Relaxed structures: Sc4PdGa3

In Sc4PdGa3, one Sc atom in 16 (next to 7 Ga) was replaced by Nb, Hf or Ta. All runs used one cell of 32 atoms, in which the atoms and the lattice relaxed.

Sc4PdGa3 (Pmm2), relaxed in HSE06:
{"group": "Pmm2", "cell": {"a": 3.502, "b": 4.225, "c": 10.512}, "sites": [["Ga", "1a", 0, 0, 0.4264], ["Ga", "1c", 0.5, 0, 0.9218], ["Ga", "1d", 0.5, 0.5, 0.7684], ["Pd", "1b", 0, 0.5, 0.2653], ["Sc", "1a", 0, 0, 0.6921], ["Sc", "1b", 0, 0.5, 0.0003], ["Sc", "1c", 0.5, 0, 0.201], ["Sc", "1d", 0.5, 0.5, 0.4821]]}

Sc4PdGa3 (Pmm2), relaxed in HSEsol:
{"group": "Pmm2", "cell": {"a": 3.461, "b": 4.188, "c": 10.42}, "sites": [["Ga", "1b", 0, 0.5, 0.426], ["Ga", "1c", 0.5, 0, 0.7689], ["Ga", "1d", 0.5, 0.5, 0.9214], ["Pd", "1a", 0, 0, 0.2655], ["Sc", "1a", 0, 0, 0.0005], ["Sc", "1b", 0, 0.5, 0.692], ["Sc", "1c", 0.5, 0, 0.4822], ["Sc", "1d", 0.5, 0.5, 0.2008]]}

Nb substituting for Sc (next to 7 Ga) in Sc4PdGa3 (Pmm2), 1 in 16, relaxed in r2SCAN:
{"group": "Fmm2", "cell": {"a": 8.35, "b": 14.022, "c": 20.859}, "sites": [["Ga", "4a", 0, 0, 0.0308], ["Ga", "4a", 0, 0, 0.5367], ["Ga", "8c", 0, 0.1207, 0.289], ["Ga", "8c", 0, 0.1255, 0.7906], ["Ga", "8c", 0, 0.2468, 0.5377], ["Ga", "16e", 0.2456, 0.1212, 0.8678], ["Nb", "4a", 0, 0, 0.9011], ["Pd", "8b", 0.25, 0.25, 0.1186], ["Pd", "8d", 0.2486, 0, 0.1165], ["Sc", "4a", 0, 0, 0.4044], ["Sc", "8b", 0.25, 0.25, 0.2517], ["Sc", "8c", 0, 0.1232, 0.1485], ["Sc", "8c", 0, 0.1247, 0.6494], ["Sc", "8c", 0, 0.2489, 0.4037], ["Sc", "8d", 0.2448, 0, 0.7515], ["Sc", "16e", 0.2471, 0.1251, 0.0067]]}

Nb substituting for Sc (next to 7 Ga) in Sc4PdGa3 (Pmm2), 1 in 16, relaxed in PBEsol:
{"group": "Fmm2", "cell": {"a": 8.365, "b": 13.654, "c": 20.778}, "sites": [["Ga", "4a", 0, 0, 0.0322], ["Ga", "4a", 0, 0, 0.5378], ["Ga", "8c", 0, 0.1218, 0.2891], ["Ga", "8c", 0, 0.1248, 0.7904], ["Ga", "8c", 0, 0.2466, 0.5384], ["Ga", "16e", 0.2469, 0.1214, 0.8676], ["Nb", "4a", 0, 0, 0.9021], ["Pd", "8b", 0.25, 0.25, 0.1178], ["Pd", "8d", 0.2484, 0, 0.1161], ["Sc", "4a", 0, 0, 0.4056], ["Sc", "8b", 0.25, 0.25, 0.2504], ["Sc", "8c", 0, 0.1234, 0.1491], ["Sc", "8c", 0, 0.1245, 0.6506], ["Sc", "8c", 0, 0.2497, 0.9048], ["Sc", "8d", 0.2463, 0, 0.7504], ["Sc", "16e", 0.2468, 0.1249, 0.0057]]}

Nb substituting for Sc (next to 7 Ga) in Sc4PdGa3 (Pmm2), 1 in 16, relaxed in HSE06:
{"group": "Fmm2", "cell": {"a": 8.445, "b": 13.851, "c": 20.975}, "sites": [["Ga", "4a", 0, 0, 0.0305], ["Ga", "4a", 0, 0, 0.5377], ["Ga", "8c", 0, 0.1203, 0.2894], ["Ga", "8c", 0, 0.1254, 0.7908], ["Ga", "8c", 0, 0.2456, 0.538], ["Ga", "16e", 0.2461, 0.1208, 0.8676], ["Nb", "4a", 0, 0, 0.9015], ["Pd", "8b", 0.25, 0.25, 0.1179], ["Pd", "8d", 0.248, 0, 0.1159], ["Sc", "4a", 0, 0, 0.4059], ["Sc", "8b", 0.25, 0.25, 0.2509], ["Sc", "8c", 0, 0.123, 0.1486], ["Sc", "8c", 0, 0.125, 0.6502], ["Sc", "8c", 0, 0.2496, 0.9048], ["Sc", "8d", 0.2448, 0, 0.7508], ["Sc", "16e", 0.2469, 0.1248, 0.0063]]}

Nb substituting for Sc (next to 7 Ga) in Sc4PdGa3 (Pmm2), 1 in 16, relaxed in HSEsol:
{"group": "Fmm2", "cell": {"a": 8.37, "b": 13.685, "c": 20.799}, "sites": [["Ga", "4a", 0, 0, 0.031], ["Ga", "4a", 0, 0, 0.5379], ["Ga", "8c", 0, 0.1207, 0.2897], ["Ga", "8c", 0, 0.1252, 0.7909], ["Ga", "8c", 0, 0.2454, 0.5381], ["Ga", "16e", 0.2466, 0.121, 0.8672], ["Nb", "4a", 0, 0, 0.9016], ["Pd", "8b", 0.25, 0.25, 0.1177], ["Pd", "8d", 0.2479, 0, 0.1159], ["Sc", "4a", 0, 0, 0.406], ["Sc", "8b", 0.25, 0.25, 0.2506], ["Sc", "8c", 0, 0.1231, 0.1486], ["Sc", "8c", 0, 0.1249, 0.6503], ["Sc", "8c", 0, 0.2491, 0.9049], ["Sc", "8d", 0.2454, 0, 0.7508], ["Sc", "16e", 0.2468, 0.1247, 0.0062]]}

Hf substituting for Sc (next to 7 Ga) in Sc4PdGa3 (Pmm2), 1 in 16, relaxed in r2SCAN:
{"group": "Fmm2", "cell": {"a": 8.363, "b": 14.084, "c": 20.905}, "sites": [["Ga", "4a", 0, 0, 0.0348], ["Ga", "4a", 0, 0, 0.5368], ["Ga", "8c", 0, 0.1239, 0.2892], ["Ga", "8c", 0, 0.1249, 0.789], ["Ga", "8c", 0, 0.2481, 0.5366], ["Ga", "16e", 0.2492, 0.124, 0.8668], ["Hf", "4a", 0, 0, 0.903], ["Pd", "8b", 0.25, 0.25, 0.1178], ["Pd", "8d", 0.2489, 0, 0.1176], ["Sc", "4a", 0, 0, 0.4037], ["Sc", "8b", 0.25, 0.25, 0.2509], ["Sc", "8c", 0, 0.1244, 0.149], ["Sc", "8c", 0, 0.125, 0.6491], ["Sc", "8c", 0, 0.2486, 0.9032], ["Sc", "8d", 0.2488, 0, 0.7513], ["Sc", "16e", 0.2488, 0.1249, 0.0081]]}

Hf substituting for Sc (next to 7 Ga) in Sc4PdGa3 (Pmm2), 1 in 16, relaxed in PBEsol:
{"group": "Fmm2", "cell": {"a": 8.373, "b": 13.731, "c": 20.821}, "sites": [["Ga", "4a", 0, 0, 0.0362], ["Ga", "4a", 0, 0, 0.5378], ["Ga", "8c", 0, 0.1242, 0.2891], ["Ga", "8c", 0, 0.1246, 0.7889], ["Ga", "8c", 0, 0.2482, 0.5374], ["Ga", "16e", 0.2496, 0.1241, 0.8666], ["Hf", "4a", 0, 0, 0.9045], ["Pd", "8b", 0.25, 0.25, 0.1171], ["Pd", "8d", 0.249, 0, 0.1171], ["Sc", "4a", 0, 0, 0.405], ["Sc", "8b", 0.25, 0.25, 0.2497], ["Sc", "8c", 0, 0.1246, 0.1498], ["Sc", "8c", 0, 0.1249, 0.65], ["Sc", "8c", 0, 0.2483, 0.9043], ["Sc", "8d", 0.2492, 0, 0.7501], ["Sc", "16e", 0.2487, 0.1247, 0.0071]]}

Hf substituting for Sc (next to 7 Ga) in Sc4PdGa3 (Pmm2), 1 in 16, relaxed in HSE06:
{"group": "Fmm2", "cell": {"a": 8.423, "b": 14.013, "c": 21.012}, "sites": [["Ga", "4a", 0, 0, 0.0349], ["Ga", "4a", 0, 0, 0.5372], ["Ga", "8c", 0, 0.1235, 0.2894], ["Ga", "8c", 0, 0.1252, 0.7892], ["Ga", "8c", 0, 0.2479, 0.5367], ["Ga", "16e", 0.2494, 0.1241, 0.8664], ["Hf", "4a", 0, 0, 0.9037], ["Pd", "8b", 0.25, 0.25, 0.1172], ["Pd", "8d", 0.2488, 0, 0.1171], ["Sc", "4a", 0, 0, 0.4046], ["Sc", "8b", 0.25, 0.25, 0.2502], ["Sc", "8c", 0, 0.1244, 0.1493], ["Sc", "8c", 0, 0.1253, 0.6493], ["Sc", "8c", 0, 0.2482, 0.9039], ["Sc", "8d", 0.2485, 0, 0.7508], ["Sc", "16e", 0.249, 0.1249, 0.0082]]}

Hf substituting for Sc (next to 7 Ga) in Sc4PdGa3 (Pmm2), 1 in 16, relaxed in HSEsol:
{"group": "Fmm2", "cell": {"a": 8.348, "b": 13.849, "c": 20.832}, "sites": [["Ga", "4a", 0, 0, 0.0351], ["Ga", "4a", 0, 0, 0.5375], ["Ga", "8c", 0, 0.1237, 0.2896], ["Ga", "8c", 0, 0.1251, 0.7893], ["Ga", "8c", 0, 0.2479, 0.5369], ["Ga", "16e", 0.2495, 0.1242, 0.8662], ["Hf", "4a", 0, 0, 0.9038], ["Pd", "8b", 0.25, 0.25, 0.1171], ["Pd", "8d", 0.2487, 0, 0.1171], ["Sc", "4a", 0, 0, 0.4047], ["Sc", "8b", 0.25, 0.25, 0.25], ["Sc", "8c", 0, 0.1244, 0.1493], ["Sc", "8c", 0, 0.1252, 0.6494], ["Sc", "8c", 0, 0.2481, 0.904], ["Sc", "8d", 0.2487, 0, 0.7507], ["Sc", "16e", 0.249, 0.1248, 0.0081]]}

Ta substituting for Sc (next to 7 Ga) in Sc4PdGa3 (Pmm2), 1 in 16, relaxed in r2SCAN:
{"group": "Fmm2", "cell": {"a": 8.341, "b": 14.017, "c": 20.849}, "sites": [["Ga", "4a", 0, 0, 0.0307], ["Ga", "4a", 0, 0, 0.5366], ["Ga", "8c", 0, 0.1205, 0.289], ["Ga", "8c", 0, 0.1248, 0.7907], ["Ga", "8c", 0, 0.2464, 0.5376], ["Ga", "16e", 0.2454, 0.1208, 0.8679], ["Pd", "8b", 0.25, 0.25, 0.1187], ["Pd", "8d", 0.2483, 0, 0.1164], ["Sc", "4a", 0, 0, 0.4046], ["Sc", "8b", 0.25, 0.25, 0.2522], ["Sc", "8c", 0, 0.1234, 0.1484], ["Sc", "8c", 0, 0.1247, 0.6494], ["Sc", "8c", 0, 0.2494, 0.4035], ["Sc", "8d", 0.2453, 0, 0.7513], ["Sc", "16e", 0.2466, 0.125, 0.0065], ["Ta", "4a", 0, 0, 0.9017]]}

Ta substituting for Sc (next to 7 Ga) in Sc4PdGa3 (Pmm2), 1 in 16, relaxed in PBEsol:
{"group": "Fmm2", "cell": {"a": 8.363, "b": 13.637, "c": 20.776}, "sites": [["Ga", "4a", 0, 0, 0.0325], ["Ga", "4a", 0, 0, 0.5379], ["Ga", "8c", 0, 0.1217, 0.2892], ["Ga", "8c", 0, 0.1239, 0.7903], ["Ga", "8c", 0, 0.2462, 0.5382], ["Ga", "16e", 0.2469, 0.121, 0.8677], ["Pd", "8b", 0.25, 0.25, 0.1178], ["Pd", "8d", 0.2482, 0, 0.116], ["Sc", "4a", 0, 0, 0.4059], ["Sc", "8b", 0.25, 0.25, 0.2508], ["Sc", "8c", 0, 0.1237, 0.1491], ["Sc", "8c", 0, 0.1245, 0.6505], ["Sc", "8c", 0, 0.2489, 0.9045], ["Sc", "8d", 0.247, 0, 0.7501], ["Sc", "16e", 0.2463, 0.1248, 0.0055], ["Ta", "4a", 0, 0, 0.9032]]}

Ta substituting for Sc (next to 7 Ga) in Sc4PdGa3 (Pmm2), 1 in 16, relaxed in HSE06:
{"group": "Fmm2", "cell": {"a": 8.442, "b": 13.841, "c": 20.97}, "sites": [["Ga", "4a", 0, 0, 0.0307], ["Ga", "4a", 0, 0, 0.5376], ["Ga", "8c", 0, 0.1202, 0.2895], ["Ga", "8c", 0, 0.1246, 0.7907], ["Ga", "8c", 0, 0.2453, 0.5378], ["Ga", "16e", 0.2462, 0.1206, 0.8676], ["Pd", "8b", 0.25, 0.25, 0.1179], ["Pd", "8d", 0.2477, 0, 0.1159], ["Sc", "4a", 0, 0, 0.406], ["Sc", "8b", 0.25, 0.25, 0.2511], ["Sc", "8c", 0, 0.1233, 0.1486], ["Sc", "8c", 0, 0.125, 0.6501], ["Sc", "8c", 0, 0.2488, 0.9046], ["Sc", "8d", 0.2456, 0, 0.7506], ["Sc", "16e", 0.2466, 0.1248, 0.0061], ["Ta", "4a", 0, 0, 0.9024]]}

Ta substituting for Sc (next to 7 Ga) in Sc4PdGa3 (Pmm2), 1 in 16, relaxed in HSEsol:
{"group": "Fmm2", "cell": {"a": 8.371, "b": 13.669, "c": 20.794}, "sites": [["Ga", "4a", 0, 0, 0.0312], ["Ga", "4a", 0, 0, 0.5379], ["Ga", "8c", 0, 0.1207, 0.2898], ["Ga", "8c", 0, 0.1244, 0.7908], ["Ga", "8c", 0, 0.2451, 0.5379], ["Ga", "16e", 0.2467, 0.1209, 0.8673], ["Pd", "8b", 0.25, 0.25, 0.1177], ["Pd", "8d", 0.2476, 0, 0.1158], ["Sc", "4a", 0, 0, 0.4062], ["Sc", "8b", 0.25, 0.25, 0.2509], ["Sc", "8c", 0, 0.1235, 0.1486], ["Sc", "8c", 0, 0.1249, 0.6502], ["Sc", "8c", 0, 0.2482, 0.9047], ["Sc", "8d", 0.2461, 0, 0.7506], ["Sc", "16e", 0.2465, 0.1247, 0.006], ["Ta", "4a", 0, 0, 0.9025]]}
